Relaxed structures: GaAl4Sb5

In GaAl4Sb5, one Sb atom in 15 (next to 4 Al) was replaced by S or Te. All runs used one cell of 30 atoms, in which the atoms and the lattice relaxed.

S substituting for Sb (next to 4 Al) in GaAl4Sb5 (Cm), 1 in 15, relaxed in r2SCAN:
30
Lattice="-4.3807 0.0001 -6.1195 -8.7139 -0.0016 6.0857 -2.1891 10.8188 -3.0608" pbc="T T T"
Al -4.38 4.324 -6.116
Al -8.744 8.674 -6.136
Sb -6.59 4.327 -4.598
Sb -10.935 8.592 -4.626
Sb -6.549 8.65 -4.623
Al -10.887 6.348 -3.156
Al -6.556 2.156 -3.068
Al -6.552 6.494 -3.064
Ga -10.933 10.798 -3.093
Ga -6.546 10.806 -3.076
Al -2.212 2.183 -3.025
Al -2.21 6.475 -3.025
Sb -8.737 2.195 -1.551
Sb -13.065 6.453 -1.614
Sb -4.41 2.187 -1.488
Sb -8.737 6.443 -1.548
Sb -4.406 6.457 -1.486
Al -13.07 8.646 -0.065
Al -8.748 8.679 -0.038
Al -8.635 4.318 0.086
Al -4.472 4.32 0.121
Sb -10.921 0.02 1.492
Sb -2.169 0.012 1.48
Sb -6.54 0.065 1.489
Sb -10.895 4.328 1.499
S -6.531 4.328 1.525
Sb -10.918 8.648 1.504
Al -6.504 2.296 2.972
Sb -8.684 2.195 4.503
Ga -8.687 0.021 6.054

S substituting for Sb (next to 4 Al) in GaAl4Sb5 (Cm), 1 in 15, relaxed in PBEsol:
30
Lattice="-4.3647 0.0001 -6.0982 -8.6823 -0.002 6.0649 -2.1807 10.7793 -3.0504" pbc="T T T"
Al -4.363 4.308 -6.095
Al -8.712 8.647 -6.118
Sb -6.567 4.312 -4.584
Sb -10.895 8.563 -4.609
Sb -6.523 8.62 -4.612
Al -6.532 2.147 -3.059
Al -10.845 6.319 -3.148
Al -6.528 6.473 -3.054
Ga -10.896 10.757 -3.08
Ga -6.522 10.764 -3.068
Al -2.207 2.179 -3.01
Al -2.205 6.449 -3.009
Sb -13.014 6.429 -1.61
Sb -8.705 2.184 -1.543
Sb -4.397 2.178 -1.479
Sb -8.704 6.416 -1.541
Sb -4.393 6.432 -1.478
Al -13.019 8.612 -0.067
Al -8.718 8.647 -0.038
Al -8.591 4.299 0.092
Al -4.466 4.304 0.127
Sb -10.882 0.023 1.489
Sb -2.159 0.014 1.466
Sb -6.517 0.066 1.481
Sb -10.852 4.313 1.492
S -6.513 4.31 1.518
Sb -10.878 8.615 1.504
Al -6.479 2.294 2.958
Sb -8.651 2.184 4.487
Ga -8.651 0.022 6.031

Te substituting for Sb (next to 4 Al) in GaAl4Sb5 (Cm), 1 in 15, relaxed in r2SCAN:
30
Lattice="-4.4286 0.0007 -6.1725 -8.8 -0.0035 6.1321 -2.2119 10.8997 -3.0891" pbc="T T T"
Al -8.827 8.738 -6.179
Sb -11.042 8.725 -4.679
Sb -6.626 8.727 -4.654
Sb -6.622 4.357 -4.634
Al -6.618 2.162 -3.106
Al -2.218 2.164 -3.079
Al -11.026 6.608 -3.062
Al -6.615 6.551 -3.104
Al -2.216 6.559 -3.08
Ga -11.036 10.885 -3.094
Ga -6.604 10.889 -3.087
Sb -8.812 2.162 -1.574
Sb -4.428 2.159 -1.558
Sb -13.244 6.531 -1.586
Sb -8.811 6.541 -1.571
Sb -4.425 6.552 -1.556
Sb -8.815 10.895 -1.601
Sb -4.41 10.896 -1.582
Al -8.899 4.35 -0.056
Al -4.329 4.354 -0.052
Ga -13.221 0 -0.033
Al -13.221 4.353 -0.034
Al -13.222 8.731 -0.042
Al -8.824 8.74 -0.017
Sb -11.03 -0.001 1.484
Sb -11.037 4.359 1.523
Te -6.609 4.355 1.514
Sb -11.025 8.73 1.495
Al -6.595 2.093 3.119
Sb -8.814 2.179 4.582

Te substituting for Sb (next to 4 Al) in GaAl4Sb5 (Cm), 1 in 15, relaxed in PBEsol:
30
Lattice="-4.4195 -0.0004 -6.1556 -8.7652 -0.0009 6.1034 -2.2086 10.8686 -3.0779" pbc="T T T"
Al -8.802 8.715 -6.166
Sb -11.011 8.705 -4.672
Sb -6.607 4.346 -4.622
Sb -6.61 8.706 -4.643
Al -6.596 2.154 -3.104
Al -2.215 2.158 -3.067
Al -6.594 6.535 -3.102
Al -2.213 6.541 -3.067
Al -10.989 6.588 -3.061
Ga -11.003 10.853 -3.092
Ga -6.587 10.857 -3.08
Sb -4.419 2.149 -1.553
Sb -8.781 2.152 -1.574
Sb -13.202 6.512 -1.592
Sb -8.78 6.523 -1.571
Sb -4.417 6.535 -1.552
Sb -8.794 10.864 -1.606
Sb -4.397 10.866 -1.584
Al -8.864 4.336 -0.058
Al -4.319 4.341 -0.053
Al -13.176 8.706 -0.053
Ga -13.173 0.003 -0.047
Al -13.176 4.342 -0.044
Al -8.798 8.715 -0.022
Sb -10.992 0.002 1.468
Sb -11.001 4.35 1.513
Te -6.588 4.344 1.506
Sb -10.991 8.71 1.485
Al -6.569 2.092 3.1
Sb -8.783 2.174 4.561
